Computed properties of Sr4SSe3 (Pmmm)

Sr4SSe3 was derived from Ba4SSe3 (Pmmm) by replacing Ba by Sr.

Method
Our DFT code relaxed the cell in r2SCAN, with our DFT code's soft PAW datasets, plane waves to 500 eV, Gaussian smearing of 0.02 eV. That geometry also served for the hybrid HSE06 (our DFT code) and PBEsol+SOC (VASP). A copy was also relaxed with PBEsol (our DFT code).

Computing times, on virtual CPUs of a shared AMD EPYC server
Method | k-points | One run
r2SCAN (our DFT code) | 6×4×3 | 48 s on 1 CPU
PBEsol (our DFT code) | 6×4×3 | 29 s on 1 CPU
PBEsol+SOC (VASP) | 6×4×3 | not given
r2SCAN+D3(BJ)-ATM (our DFT code) | 6×4×3 | 30 s on 1 CPU
rMS-RPBEl (VASP) | 6×4×3 | not given
HSE06 (our DFT code) | 3×2×2 | 42 s on 1 CPU
HSEsol (our DFT code) | 3×2×2 | 42 s on 1 CPU
HSE06+BSE (VASP) | 6×4×3 | not given
One run is the wall time to compute the 8-atom cell from scratch, at fixed geometry with those k-points, plus any analysis of its bands, orbitals and charges, which differs between methods. The time of a method with +BSE in its name includes its semilocal bands and screening, but not the run whose gap it borrows.

The formation energy's elemental references include the S8 molecule.

Structure
The crystal is orthorhombic (Pmmm). Its primitive cell in POSCAR format:
Sr4SSe3
1.0
4.3931 0 0
0 6.2208 0
0 0 8.7953
S Se Sr
1 3 4
Direct
0 0.5 0.5
0 0.5 0
0.5 0 0.2516
0.5 0 0.7484
0 0 0
0 0 0.5
0.5 0.5 0.2574
0.5 0.5 0.7426

Stability
At 0 K, r2SCAN finds no imaginary vibration at the zone centre.

Properties
Property | Method and value
Band gap (eV) | r2SCAN gives 2.69, HSE06 gives 3.14, PBEsol gives 2.07, PBEsol+SOC gives 2.02
Formation energy (eV/atom) | r2SCAN gives −2.400, PBEsol gives −2.106
Volume per atom (Å³) | r2SCAN gives 30.05, PBEsol gives 28.95
Mean static permittivity | r2SCAN gives 10.7, PBEsol gives 11.7
Bulk modulus (GPa) | PBEsol gives 47
Harmonic-mean hole mass (m_e) | r2SCAN gives 0.49, PBEsol gives 0.43
Mean electronic permittivity | r2SCAN gives 4.59, PBEsol gives 5.26
Shear modulus (GPa) | PBEsol gives 30
Debye temperature from elasticity (K) | PBEsol gives 281

In r2SCAN the gap is direct; the valence edge is mainly Se p; the conduction edge is mainly Sr d. Excitons were added by the Bethe-Salpeter equation (HSE06+BSE, in VASP), on r2SCAN bands moved rigidly to the gap of HSE06. The equation's k-mesh and limited bands can put its refractive index 5% off, or 10% near the absorption edge. HSE06's gap is often 1 to 3 eV too narrow in a wide-gap crystal, and about 1 eV in a thin film, which puts the excitons too low by as much, and an index up to 15% too high. In HSE06+BSE, the mean refractive index at 589 nm is 2.50.